Relaxed structures: Si7C

In Si7C, every Si atom was replaced by Ge or Sn. Each began in the structure of Si7C, and the atoms and the lattice relaxed within its symmetry.

Si7C (Cm), relaxed in vdW-DF3-opt2 (Quantum ESPRESSO):
{"group": "Cm", "cell": {"a": 13.658, "b": 3.644, "c": 6.333, "beta": 117.35}, "sites": [["C", "2a", 0.2178, 0, 0.8757], ["Si", "2a", 0.0307, 0.5, 0.2036], ["Si", "2a", 0.0536, 0, 0.7168], ["Si", "2a", 0.2197, 0.5, 0.3881], ["Si", "2a", 0.2658, 0.5, 0.0651], ["Si", "2a", 0.2787, 0, 0.6456], ["Si", "2a", 0.4596, 0.5, 0.2989], ["Si", "2a", 0.4742, 0, 0.8062]]}

Si7C (Cm), relaxed in HSE06 (our DFT code):
{"group": "Cm", "cell": {"a": 13.612, "b": 3.624, "c": 6.326, "beta": 117.51}, "sites": [["C", "2a", 0.2821, 0.5, 0.1235], ["Si", "2a", 0.0259, 0.5, 0.1945], ["Si", "2a", 0.0392, 0, 0.7009], ["Si", "2a", 0.2219, 0.5, 0.3544], ["Si", "2a", 0.2336, 0, 0.9324], ["Si", "2a", 0.2808, 0, 0.6117], ["Si", "2a", 0.4467, 0.5, 0.2838], ["Si", "2a", 0.4698, 0, 0.7988]]}

Si7C (Cm), relaxed in LDA (CP2K):
{"group": "Cm", "cell": {"a": 13.483, "b": 3.591, "c": 6.251, "beta": 117.38}, "sites": [["C", "2a", 0.2179, 0, 0.8761], ["Si", "2a", 0.0308, 0.5, 0.2035], ["Si", "2a", 0.0539, 0, 0.7172], ["Si", "2a", 0.2198, 0.5, 0.3877], ["Si", "2a", 0.2657, 0.5, 0.0643], ["Si", "2a", 0.2784, 0, 0.6459], ["Si", "2a", 0.4596, 0.5, 0.2994], ["Si", "2a", 0.474, 0, 0.8059]]}

Ge7C (Cm), relaxed in r2SCAN (our DFT code):
{"group": "Cm", "cell": {"a": 14.173, "b": 3.819, "c": 6.6, "beta": 117.17}, "sites": [["C", "2a", 0.217, 0, 0.8743], ["Ge", "2a", 0.0309, 0.5, 0.2037], ["Ge", "2a", 0.052, 0, 0.7149], ["Ge", "2a", 0.2193, 0.5, 0.3898], ["Ge", "2a", 0.2665, 0.5, 0.0673], ["Ge", "2a", 0.2788, 0, 0.6442], ["Ge", "2a", 0.4608, 0.5, 0.2976], ["Ge", "2a", 0.4747, 0, 0.8082]]}

Ge7C (Cm), relaxed in vdW-DF3-opt2 (Quantum ESPRESSO):
{"group": "Cm", "cell": {"a": 14.209, "b": 3.84, "c": 6.61, "beta": 116.98}, "sites": [["C", "2a", 0.217, 0, 0.8734], ["Ge", "2a", 0.0317, 0.5, 0.2074], ["Ge", "2a", 0.0525, 0, 0.7158], ["Ge", "2a", 0.2202, 0.5, 0.3895], ["Ge", "2a", 0.265, 0.5, 0.0624], ["Ge", "2a", 0.2793, 0, 0.6441], ["Ge", "2a", 0.4592, 0.5, 0.2972], ["Ge", "2a", 0.4751, 0, 0.8103]]}

Ge7C (Cm), relaxed in HSE06 (our DFT code):
{"group": "Cm", "cell": {"a": 14.191, "b": 3.812, "c": 6.62, "beta": 117.33}, "sites": [["C", "2a", 0.2173, 0, 0.8746], ["Ge", "2a", 0.0306, 0.5, 0.2023], ["Ge", "2a", 0.0524, 0, 0.7144], ["Ge", "2a", 0.2191, 0.5, 0.3899], ["Ge", "2a", 0.2662, 0.5, 0.0675], ["Ge", "2a", 0.2787, 0, 0.6454], ["Ge", "2a", 0.461, 0.5, 0.2978], ["Ge", "2a", 0.4748, 0, 0.808]]}

Ge7C (Cm), relaxed in LDA (CP2K):
{"group": "Cm", "cell": {"a": 13.947, "b": 3.757, "c": 6.49, "beta": 117.13}, "sites": [["C", "2a", 0.2829, 0.5, 0.1264], ["Ge", "2a", 0.0249, 0.5, 0.1906], ["Ge", "2a", 0.04, 0, 0.7024], ["Ge", "2a", 0.2208, 0.5, 0.3559], ["Ge", "2a", 0.2341, 0, 0.9349], ["Ge", "2a", 0.2805, 0, 0.6105], ["Ge", "2a", 0.4478, 0.5, 0.2845], ["Ge", "2a", 0.4691, 0, 0.7949]]}

Sn7C (Cm), unstable to distortion according to a learned potential, relaxed in HSE06 (our DFT code):
{"group": "Cm", "cell": {"a": 16.117, "b": 4.361, "c": 7.484, "beta": 116.45}, "sites": [["C", "2a", 0.2836, 0.5, 0.1309], ["Sn", "2a", 0.0233, 0.5, 0.1824], ["Sn", "2a", 0.0484, 0, 0.7036], ["Sn", "2a", 0.2211, 0.5, 0.3476], ["Sn", "2a", 0.2434, 0, 0.9667], ["Sn", "2a", 0.2751, 0, 0.6128], ["Sn", "2a", 0.4401, 0.5, 0.2779], ["Sn", "2a", 0.4651, 0, 0.778]]}

Sn7C (Cm), unstable to distortion according to a learned potential, relaxed in LDA (CP2K):
{"group": "Cm", "cell": {"a": 15.744, "b": 4.29, "c": 7.318, "beta": 116.24}, "sites": [["C", "2a", 0.2161, 0, 0.8684], ["Sn", "2a", 0.0349, 0.5, 0.2229], ["Sn", "2a", 0.0588, 0, 0.7229], ["Sn", "2a", 0.2254, 0.5, 0.387], ["Sn", "2a", 0.2573, 0.5, 0.0326], ["Sn", "2a", 0.279, 0, 0.6502], ["Sn", "2a", 0.4519, 0.5, 0.2973], ["Sn", "2a", 0.4766, 0, 0.8186]]}

Ge7C (Cm), held on the lattice of Si7C, relaxed in r2SCAN (our DFT code):
{"group": "Cm", "cell": {"a": 13.631, "b": 3.634, "c": 6.328, "beta": 117.44}, "sites": [["C", "2a", 0.2818, 0.5, 0.1274], ["Ge", "2a", 0.025, 0.5, 0.1871], ["Ge", "2a", 0.0434, 0, 0.699], ["Ge", "2a", 0.2193, 0.5, 0.3578], ["Ge", "2a", 0.2359, 0, 0.9419], ["Ge", "2a", 0.2792, 0, 0.6168], ["Ge", "2a", 0.447, 0.5, 0.282], ["Ge", "2a", 0.4683, 0, 0.7881]]}

Ge7C (Cm), held on the lattice of Si7C, relaxed in PBEsol (our DFT code):
{"group": "Cm", "cell": {"a": 13.59, "b": 3.623, "c": 6.292, "beta": 117.38}, "sites": [["C", "2a", 0.2172, 0, 0.8603], ["Ge", "2a", 0.0346, 0.5, 0.2328], ["Ge", "2a", 0.0531, 0, 0.7231], ["Ge", "2a", 0.2234, 0.5, 0.3743], ["Ge", "2a", 0.2597, 0.5, 0.0382], ["Ge", "2a", 0.2831, 0, 0.6367], ["Ge", "2a", 0.4509, 0.5, 0.3044], ["Ge", "2a", 0.478, 0, 0.8301]]}

Ge7C (Cm), held on the lattice of Si7C, relaxed in HSE06 (our DFT code):
{"group": "Cm", "cell": {"a": 13.613, "b": 3.624, "c": 6.326, "beta": 117.51}, "sites": [["C", "2a", 0.2184, 0, 0.8707], ["Ge", "2a", 0.0317, 0.5, 0.2142], ["Ge", "2a", 0.0535, 0, 0.7191], ["Ge", "2a", 0.2209, 0.5, 0.3813], ["Ge", "2a", 0.2632, 0.5, 0.055], ["Ge", "2a", 0.2809, 0, 0.6417], ["Ge", "2a", 0.4558, 0.5, 0.3023], ["Ge", "2a", 0.4756, 0, 0.8156]]}

Ge7C (Cm), held on the lattice of Si7C, relaxed in LDA (CP2K):
{"group": "Cm", "cell": {"a": 13.485, "b": 3.591, "c": 6.25, "beta": 117.37}, "sites": [["C", "2a", 0.2181, 0, 0.8708], ["Ge", "2a", 0.0318, 0.5, 0.2143], ["Ge", "2a", 0.0529, 0, 0.7186], ["Ge", "2a", 0.2207, 0.5, 0.3822], ["Ge", "2a", 0.2637, 0.5, 0.0561], ["Ge", "2a", 0.2812, 0, 0.6411], ["Ge", "2a", 0.4559, 0.5, 0.3014], ["Ge", "2a", 0.4757, 0, 0.8154]]}
